Relaxed structures: MgP2H10O10

In MgP2H10O10, one P atom in 4 was replaced by Ge, Te or Pb. All runs used one cell of 46 atoms, in which the atoms and the lattice relaxed.

MgP2H10O10 (P-1), relaxed in r2SCAN+D3(BJ):
{"group": "P-1", "cell": {"a": 5.079, "b": 6.533, "c": 7.043, "alpha": 112.11, "beta": 98.54, "gamma": 98.41}, "sites": [["H", "2i", 0.2314, 0.3278, 0.8961], ["H", "2i", 0.2445, 0.4418, 0.1409], ["H", "2i", 0.3125, 0.8677, 0.2601], ["H", "2i", 0.3719, 0.2917, 0.5713], ["H", "2i", 0.4836, 0.9684, 0.7959], ["Mg", "1a", 0, 0, 0], ["O", "2i", 0.1383, 0.8353, 0.7348], ["O", "2i", 0.199, 0.2924, 0.6207], ["O", "2i", 0.2301, 0.2989, 0.0214], ["O", "2i", 0.2792, 0.6726, 0.3836], ["O", "2i", 0.3236, 0.9715, 0.1906], ["P", "2i", 0.0611, 0.6711, 0.5083]]}

MgP2H10O10 (P-1), relaxed in rVV10:
{"group": "P-1", "cell": {"a": 5.136, "b": 6.64, "c": 7.077, "alpha": 112.06, "beta": 98.24, "gamma": 98.71}, "sites": [["H", "2i", 0.2306, 0.3238, 0.8931], ["H", "2i", 0.245, 0.4387, 0.1395], ["H", "2i", 0.3099, 0.866, 0.2583], ["H", "2i", 0.3711, 0.2928, 0.5723], ["H", "2i", 0.4859, 0.9668, 0.7948], ["Mg", "1a", 0, 0, 0], ["O", "2i", 0.1417, 0.8356, 0.7341], ["O", "2i", 0.1989, 0.2948, 0.6236], ["O", "2i", 0.2316, 0.2959, 0.0202], ["O", "2i", 0.279, 0.6697, 0.3787], ["O", "2i", 0.321, 0.974, 0.1932], ["P", "2i", 0.0622, 0.6701, 0.5069]]}

Ge substituting for P in MgP2H10O10 (P-1), 1 in 4, spin-polarized, relaxed in r2SCAN+D3(BJ):
46
Lattice="-1.9669 3.6309 6.4092 -4.1978 -6.4122 -0.073 4.2966 -2.8818 6.5114" pbc="T T T"
H -0.873 -2.512 0.789
O -1.089 -3.111 2.467
H -2.781 -3.066 2.623
P -1.208 0.665 3.084
P 0.169 -3.43 3.208
H 0.809 -0.121 3.203
O 0.04 -0.029 3.813
O -2.431 0.305 3.902
O -1.183 -6.163 4.058
O 0.24 -3.179 4.687
H -1.375 -7.86 4.817
H -2.445 -1.267 4.774
O -4.831 -3.037 4.902
H 1.903 -2.683 5.182
H -3.387 -2.485 5.17
O 2.817 -2.349 5.254
O -2.472 -2.085 5.297
H -1.608 -5.294 5.63
H -2.571 1.064 5.63
H 0.054 -0.389 5.674
O -1.802 -4.661 6.343
Mg -0.93 -2.8 6.368
O -2.649 1.65 6.401
Mg -1.934 3.6 6.449
O -0.036 -0.93 6.472
O 0.807 -7.385 6.596
H -1.868 -5.134 7.201
H -0.209 -0.352 7.238
H 0.739 -6.732 7.324
O 0.587 -3.456 7.544
H 1.488 -3.092 7.639
H -3.756 -3.025 7.761
O -4.665 -3.367 7.857
H 0.592 -4.329 7.991
O 3.072 -2.603 8.143
H -0.38 2.088 8.103
O -1.996 -2.475 8.155
O 0.609 -5.846 8.767
O -2.018 -5.478 8.878
O -0.508 0.402 8.856
H 1.268 0.684 9.192
P -1.96 -2.224 9.626
Ge -0.769 -6.366 9.792
H 0.281 -2.554 10.095
O -0.672 -2.662 10.397
H -0.87 -3.307 12.199

Ge substituting for P in MgP2H10O10 (P-1), 1 in 4, spin-polarized, relaxed in rVV10:
46
Lattice="-1.9913 3.7162 6.4539 -4.2352 -6.5095 -0.0992 4.3565 -2.9134 6.5384" pbc="T T T"
Mg 0.026 -0.025 0.045
H -0.887 -2.526 0.795
O -1.086 -3.149 2.461
H -2.798 -3.1 2.614
P -1.223 0.689 3.12
P 0.193 -3.491 3.201
H 0.812 -0.135 3.196
O 0.061 0 3.845
O -2.451 0.339 3.97
O -1.195 -6.242 4.089
O 0.288 -3.217 4.699
H -1.367 -7.941 4.823
H -2.454 -1.251 4.805
O -4.867 -3.054 4.927
H 1.947 -2.698 5.185
H -3.391 -2.503 5.184
O 2.868 -2.353 5.272
O -2.463 -2.107 5.292
H -1.611 -5.338 5.617
H 0.073 -0.403 5.677
H -2.608 1.138 5.661
O -1.806 -4.698 6.341
Mg -0.924 -2.827 6.388
O -2.705 1.733 6.439
O -0.022 -0.941 6.493
O 0.858 -7.505 6.607
H -1.88 -5.181 7.207
H 0.781 -6.836 7.337
H -0.199 -0.344 7.26
O 0.583 -3.467 7.612
H 1.499 -3.102 7.687
H -3.802 -3.052 7.824
O -4.724 -3.4 7.909
H 0.607 -4.369 8.025
O 3.1 -2.622 8.189
O -2.046 -2.502 8.189
H -0.4 2.134 8.16
O 0.647 -5.915 8.761
O -2.033 -5.536 8.878
O -0.497 0.431 8.867
H 1.282 0.708 9.221
P -1.989 -2.214 9.674
Ge -0.758 -6.433 9.82
H 0.268 -2.569 10.133
O -0.683 -2.687 10.458
H -0.866 -3.335 12.236

Te substituting for P in MgP2H10O10 (P-1), 1 in 4, spin-polarized, relaxed in r2SCAN+D3(BJ):
46
Lattice="-2.3201 3.9093 6.0594 -3.7968 -6.603 0.1148 4.3755 -3.4512 6.1632" pbc="T T T"
H -1.023 -2.408 0.7
O -1.074 -0.002 1.766
O -1.071 -3.416 2.572
P 0.311 -3.9 3.177
P -0.868 0.376 3.212
H -1.688 -3.074 3.281
H -2.444 -6.698 3.691
O 0.41 -0.279 3.874
O -0.863 -6.578 3.975
O -2.018 0.141 4.152
O -4.929 -2.919 4.514
H -2.308 -1.444 4.538
O 0.418 -3.455 4.619
H -3.276 -2.678 4.72
O -2.314 -2.418 4.707
H -0.821 -8.332 4.849
H 1.972 -2.905 5.02
O 2.875 -2.572 5.207
H -2.77 1.268 5.329
H -1.375 -5.561 5.405
H 0.238 -0.749 5.564
O -1.78 -4.862 5.95
O -3.126 1.952 5.93
Mg -0.874 -3.044 6.152
Mg -6.052 -2.735 6.195
O 1.488 -8.188 6.427
O 0.046 -1.216 6.396
H -1.96 -5.211 6.849
H 1.097 -7.49 7.015
H -0.374 -0.571 7.005
O -4.578 -3.558 7.32
H -3.65 -3.252 7.38
H -0.839 2.136 7.545
O 0.5 -3.82 7.608
H 1.454 -3.616 7.569
O -2.137 -2.549 7.677
H 0.448 -4.819 7.752
O 0.328 -6.388 7.993
O -0.909 0.463 8.305
O -2.168 -5.36 8.532
H 0.679 1.007 8.547
Te -1.095 -6.943 9.013
H -0.119 -3.113 9.049
P -2.061 -2.187 9.142
O -0.681 -2.68 9.749
H -0.691 -3.856 11.628

Te substituting for P in MgP2H10O10 (P-1), 1 in 4, spin-polarized, relaxed in rVV10:
46
Lattice="-2.3526 3.9752 6.1031 -3.8428 -6.6947 0.1056 4.4291 -3.4904 6.1923" pbc="T T T"
H -1.029 -2.438 0.724
O -1.111 0 1.781
O -1.091 -3.466 2.561
P 0.316 -3.953 3.179
P -0.884 0.386 3.247
H -1.71 -3.11 3.278
H -2.494 -6.811 3.698
O 0.409 -0.313 3.914
O -0.865 -6.663 4.021
O -2.047 0.157 4.208
O 0.432 -3.488 4.635
O -4.979 -2.963 4.55
H -2.342 -1.451 4.57
H -3.314 -2.708 4.744
O -2.341 -2.439 4.726
H -0.828 -8.426 4.871
H 2.001 -2.932 5.038
O 2.914 -2.593 5.232
H -1.393 -5.615 5.412
H -2.799 1.303 5.382
H 0.256 -0.776 5.602
O -1.804 -4.903 5.96
O -3.168 1.995 5.986
Mg -0.883 -3.079 6.185
Mg -6.135 -2.756 6.229
O 1.508 -8.292 6.427
O 0.058 -1.242 6.45
H -2.006 -5.26 6.867
H 1.118 -7.582 7.02
H -0.379 -0.583 7.052
O -4.657 -3.573 7.39
H -3.713 -3.274 7.428
H 1.478 -3.645 7.617
H -0.866 2.187 7.589
O 0.512 -3.857 7.654
O -2.175 -2.582 7.724
H 0.467 -4.869 7.786
O 0.351 -6.458 8.007
O -0.931 0.476 8.324
O -2.218 -5.414 8.553
H 0.67 1.023 8.585
Te -1.102 -7.023 9.04
H -0.118 -3.144 9.108
P -2.089 -2.207 9.206
O -0.682 -2.703 9.819
H -0.705 -3.889 11.66
